Relaxed structures: Ti3Pt

In Ti3Pt, one Ti atom in 24 was replaced by Zn, As or Re. All runs used one cell of 32 atoms, in which the atoms and the lattice relaxed.

Zn substituting for Ti in Ti3Pt (Pm-3n), 1 in 24, relaxed in r2SCAN:
{"group": "I-4m2", "cell": {"a": 9.981, "c": 10.129}, "sites": [["Pt", "8i", 0, 0.2491, 0.8728], ["Pt", "8i", 0, 0.2498, 0.374], ["Ti", "2b", 0, 0, 0.5], ["Ti", "2c", 0, 0.5, 0.25], ["Ti", "2d", 0, 0.5, 0.75], ["Ti", "4e", 0, 0, 0.2529], ["Ti", "4f", 0, 0.5, 0.0013], ["Ti", "16j", 0.1247, 0.2481, 0.6237], ["Ti", "16j", 0.1254, 0.2491, 0.1241], ["Zn", "2a", 0, 0, 0]]}

Zn substituting for Ti in Ti3Pt (Pm-3n), 1 in 24, relaxed in PBEsol:
{"group": "I-4m2", "cell": {"a": 9.907, "c": 10.035}, "sites": [["Pt", "8i", 0, 0.2493, 0.8732], ["Pt", "8i", 0, 0.2499, 0.3741], ["Ti", "2b", 0, 0, 0.5], ["Ti", "2c", 0, 0.5, 0.25], ["Ti", "2d", 0, 0.5, 0.75], ["Ti", "4e", 0, 0, 0.2531], ["Ti", "4f", 0, 0.5, 0.0015], ["Ti", "16j", 0.1247, 0.2485, 0.6237], ["Ti", "16j", 0.1254, 0.249, 0.1243], ["Zn", "2a", 0, 0, 0]]}

Zn substituting for Ti in Ti3Pt (Pm-3n), 1 in 24, relaxed in HSE06:
{"group": "I-4m2", "cell": {"a": 9.955, "c": 10.128}, "sites": [["Pt", "8i", 0, 0.2482, 0.8728], ["Pt", "8i", 0, 0.2496, 0.3736], ["Ti", "2b", 0, 0, 0.5], ["Ti", "2c", 0, 0.5, 0.25], ["Ti", "2d", 0, 0.5, 0.75], ["Ti", "4e", 0, 0, 0.2545], ["Ti", "4f", 0, 0.5, 0.0009], ["Ti", "16j", 0.1244, 0.2478, 0.6239], ["Ti", "16j", 0.1258, 0.2504, 0.124], ["Zn", "2a", 0, 0, 0]]}

As substituting for Ti in Ti3Pt (Pm-3n), 1 in 24, relaxed in r2SCAN:
{"group": "I-4m2", "cell": {"a": 10.011, "c": 10.102}, "sites": [["As", "2a", 0, 0, 0], ["Pt", "8i", 0, 0.2488, 0.3737], ["Pt", "8i", 0, 0.2571, 0.8712], ["Ti", "2b", 0, 0, 0.5], ["Ti", "2c", 0, 0.5, 0.25], ["Ti", "2d", 0, 0.5, 0.75], ["Ti", "4e", 0, 0, 0.2489], ["Ti", "4f", 0, 0.5, 0.0027], ["Ti", "16j", 0.1247, 0.2472, 0.6234], ["Ti", "16j", 0.1258, 0.2494, 0.1243]]}

As substituting for Ti in Ti3Pt (Pm-3n), 1 in 24, relaxed in PBEsol:
{"group": "I-4m2", "cell": {"a": 9.933, "c": 10.011}, "sites": [["As", "2a", 0, 0, 0], ["Pt", "8i", 0, 0.2491, 0.3739], ["Pt", "8i", 0, 0.2564, 0.872], ["Ti", "2b", 0, 0, 0.5], ["Ti", "2c", 0, 0.5, 0.25], ["Ti", "2d", 0, 0.5, 0.75], ["Ti", "4e", 0, 0, 0.2495], ["Ti", "4f", 0, 0.5, 0.0027], ["Ti", "16j", 0.1245, 0.2477, 0.6233], ["Ti", "16j", 0.1257, 0.2489, 0.1246]]}

As substituting for Ti in Ti3Pt (Pm-3n), 1 in 24, relaxed in HSE06:
{"group": "I-4m2", "cell": {"a": 9.975, "c": 10.103}, "sites": [["As", "2a", 0, 0, 0], ["Pt", "8i", 0, 0.2482, 0.3734], ["Pt", "8i", 0, 0.2559, 0.8713], ["Ti", "2b", 0, 0, 0.5], ["Ti", "2c", 0, 0.5, 0.25], ["Ti", "2d", 0, 0.5, 0.75], ["Ti", "4e", 0, 0, 0.2491], ["Ti", "4f", 0, 0.5, 0.0036], ["Ti", "16j", 0.1246, 0.2467, 0.6233], ["Ti", "16j", 0.1261, 0.2501, 0.1244]]}

Re substituting for Ti in Ti3Pt (Pm-3n), 1 in 24, relaxed in r2SCAN:
{"group": "I-4m2", "cell": {"a": 10.012, "c": 10.052}, "sites": [["Pt", "8i", 0, 0.2488, 0.374], ["Pt", "8i", 0, 0.2519, 0.8744], ["Re", "2a", 0, 0, 0], ["Ti", "2b", 0, 0, 0.5], ["Ti", "2c", 0, 0.5, 0.25], ["Ti", "2d", 0, 0.5, 0.75], ["Ti", "4e", 0, 0, 0.2444], ["Ti", "4f", 0, 0.5, 0.0013], ["Ti", "16j", 0.1243, 0.2476, 0.1236], ["Ti", "16j", 0.1246, 0.2503, 0.6252]]}

Re substituting for Ti in Ti3Pt (Pm-3n), 1 in 24, relaxed in PBEsol:
{"group": "I-4m2", "cell": {"a": 9.932, "c": 9.977}, "sites": [["Pt", "8i", 0, 0.2492, 0.3745], ["Pt", "8i", 0, 0.2514, 0.8742], ["Re", "2a", 0, 0, 0], ["Ti", "2b", 0, 0, 0.5], ["Ti", "2c", 0, 0.5, 0.25], ["Ti", "2d", 0, 0.5, 0.75], ["Ti", "4e", 0, 0, 0.2457], ["Ti", "4f", 0, 0.5, 0.001], ["Ti", "16j", 0.1242, 0.2475, 0.1239], ["Ti", "16j", 0.1248, 0.2504, 0.6251]]}

Re substituting for Ti in Ti3Pt (Pm-3n), 1 in 24, relaxed in HSE06:
{"group": "I-4m2", "cell": {"a": 9.981, "c": 10.046}, "sites": [["Pt", "8i", 0, 0.2479, 0.3735], ["Pt", "8i", 0, 0.2517, 0.8755], ["Re", "2a", 0, 0, 0], ["Ti", "2b", 0, 0, 0.5], ["Ti", "2c", 0, 0.5, 0.25], ["Ti", "2d", 0, 0.5, 0.75], ["Ti", "4e", 0, 0, 0.243], ["Ti", "4f", 0, 0.5, 0.0015], ["Ti", "16j", 0.1243, 0.2504, 0.6251], ["Ti", "16j", 0.1246, 0.2489, 0.1235]]}

Re substituting for Ti in Ti3Pt (Pm-3n), 1 in 24, relaxed in HISS (doubtful: the cells may differ in a second way, such as a distortion that only some of them made, so their differences needn't come from the stated change):
{"group": "I-4m2", "cell": {"a": 9.987, "c": 10.008}, "sites": [["Pt", "8i", 0, 0.2423, 0.3672], ["Pt", "8i", 0, 0.2554, 0.8821], ["Re", "2a", 0, 0, 0], ["Ti", "2b", 0, 0, 0.5], ["Ti", "2c", 0, 0.5, 0.25], ["Ti", "2d", 0, 0.5, 0.75], ["Ti", "4e", 0, 0, 0.2372], ["Ti", "4f", 0, 0.5, 0.0121], ["Ti", "16j", 0.1186, 0.2512, 0.6253], ["Ti", "16j", 0.1318, 0.2497, 0.1242]]}
